Relaxed structures: TiFeCo4

In TiFeCo4, one Co atom in 16 was replaced by Ni, Cu or Au. All runs used one cell of 24 atoms, in which the atoms and the lattice relaxed.

Ni substituting for Co in TiFeCo4 (F-43m), 1 in 16, spin-polarized, relaxed in PBEsol (doubtful):
{"group": "R3m", "cell": {"a": 9.188, "c": 11.318}, "sites": [["Co", "9b", 0.0005, 0.5003, 0.3753], ["Co", "9b", 0.083, 0.1661, 0.5421], ["Co", "9b", 0.1667, 0.0834, 0.207], ["Co", "18c", 0.0004, 0.2503, 0.875], ["Fe", "3a", 0, 0, 0.7499], ["Fe", "9b", 0.1667, 0.3334, 0.084], ["Ni", "3a", 0, 0, 0.3752], ["Ti", "3a", 0, 0, 0.9992], ["Ti", "9b", 0.0019, 0.501, 0.0002]]}

Ni substituting for Co in TiFeCo4 (F-43m), 1 in 16, spin-polarized, relaxed in r2SCAN (doubtful):
{"group": "R3m", "cell": {"a": 9.297, "c": 11.502}, "sites": [["Co", "9b", 0.0019, 0.501, 0.3754], ["Co", "9b", 0.083, 0.1659, 0.5416], ["Co", "9b", 0.1666, 0.0833, 0.2064], ["Co", "18c", 0.0003, 0.2504, 0.8754], ["Fe", "3a", 0, 0, 0.7499], ["Fe", "9b", 0, 0.5, 0.7518], ["Ni", "3a", 0, 0, 0.3748], ["Ti", "3a", 0, 0, 0.9978], ["Ti", "9b", 0.0043, 0.5022, 0.9999]]}

Cu substituting for Co in TiFeCo4 (F-43m), 1 in 16, spin-polarized, relaxed in PBEsol (doubtful):
{"group": "R3m", "cell": {"a": 9.202, "c": 11.327}, "sites": [["Co", "9b", 0.0006, 0.5003, 0.3754], ["Co", "9b", 0.0831, 0.1662, 0.5432], ["Co", "9b", 0.1667, "1/12", 0.206], ["Co", "18c", 0.0004, 0.2503, 0.8751], ["Cu", "3a", 0, 0, 0.3752], ["Fe", "3a", 0, 0, 0.7503], ["Fe", "9b", 0.0018, 0.5009, 0.7503], ["Ti", "3a", 0, 0, 0.9983], ["Ti", "9b", 0.167, 0.3339, 0.3335]]}

Cu substituting for Co in TiFeCo4 (F-43m), 1 in 16, spin-polarized, relaxed in r2SCAN (doubtful):
{"group": "R3m", "cell": {"a": 9.311, "c": 11.518}, "sites": [["Co", "9b", 0.0014, 0.5007, 0.3755], ["Co", "9b", 0.0832, 0.1663, 0.5423], ["Co", "9b", 0.1668, 0.0834, 0.2059], ["Co", "18c", 0.0004, 0.2506, 0.8754], ["Cu", "3a", 0, 0, 0.3747], ["Fe", "3a", 0, 0, 0.7506], ["Fe", "9b", 0.1667, 0.3334, 0.0844], ["Ti", "3a", 0, 0, 0.9975], ["Ti", "9b", 0.0017, 0.5008, 0.0001]]}

Au substituting for Co in TiFeCo4 (F-43m), 1 in 16, spin-polarized, relaxed in PBEsol (doubtful):
{"group": "R3m", "cell": {"a": 9.224, "c": 11.58}, "sites": [["Au", "3a", 0, 0, 0.3751], ["Co", "9b", 0.0009, 0.5005, 0.3751], ["Co", "9b", 0.0837, 0.1674, 0.5508], ["Co", "9b", 0.1676, 0.0838, 0.1978], ["Co", "18c", 0.0004, 0.2501, 0.8747], ["Fe", "3a", 0, 0, 0.753], ["Fe", "9b", 0.0095, 0.5048, 0.7524], ["Ti", "3a", 0, 0, 0.9947], ["Ti", "9b", 0.1693, 0.3386, 0.3337]]}

Au substituting for Co in TiFeCo4 (F-43m), 1 in 16, spin-polarized, relaxed in r2SCAN (doubtful):
{"group": "R3m", "cell": {"a": 9.34, "c": 11.771}, "sites": [["Au", "3a", 0, 0, 0.3741], ["Co", "9b", 0.0023, 0.5011, 0.3751], ["Co", "9b", 0.0841, 0.1681, 0.5491], ["Co", "9b", 0.1687, 0.0844, 0.1978], ["Co", "18c", 0.0002, 0.2503, 0.8751], ["Fe", "3a", 0, 0, 0.7536], ["Fe", "9b", 0.0084, 0.5042, 0.7546], ["Ti", "3a", 0, 0, 0.9926], ["Ti", "9b", 0.1683, 0.3367, 0.3332]]}
